Relaxed structures: GaAlN2

In GaAlN2, every Al atom was replaced by Sc or In. Each began in the structure of GaAlN2, and the atoms and the lattice relaxed within its symmetry.

GaAlN2 (R3m), relaxed in PBE+D3(BJ) (GPAW):
{"group": "R3m", "cell": {"a": 3.166, "c": 15.522}, "sites": [["Al", "3a", 0, 0, 0.5003], ["Ga", "3a", 0, 0, 0.9996], ["N", "3a", 0, 0, 0.3788], ["N", "3a", 0, 0, 0.8714]]}

GaAlN2 (R3m), relaxed in optB88-vdW (CP2K):
{"group": "R3m", "cell": {"a": 3.168, "c": 15.526}, "sites": [["Al", "3a", 0, 0, 0.5002], ["Ga", "3a", 0, 0, 0.9999], ["N", "3a", 0, 0, 0.3783], ["N", "3a", 0, 0, 0.8715]]}

GaInN2 (R3m), relaxed in PBE+D3(BJ) (GPAW):
{"group": "R3m", "cell": {"a": 3.38, "c": 16.67}, "sites": [["Ga", "3a", 0, 0, 0.0006], ["In", "3a", 0, 0, 0.5004], ["N", "3a", 0, 0, 0.1183], ["N", "3a", 0, 0, 0.6307]]}

GaScN2 (R3m), held on the lattice of GaAlN2, relaxed in optB88-vdW (CP2K):
{"group": "R3m", "cell": {"a": 3.168, "c": 15.526}, "sites": [["Ga", "3a", 0, 0, 0.9997], ["N", "3a", 0, 0, 0.1208], ["N", "3a", 0, 0, 0.6295], ["Sc", "3a", 0, 0, 0.5]]}
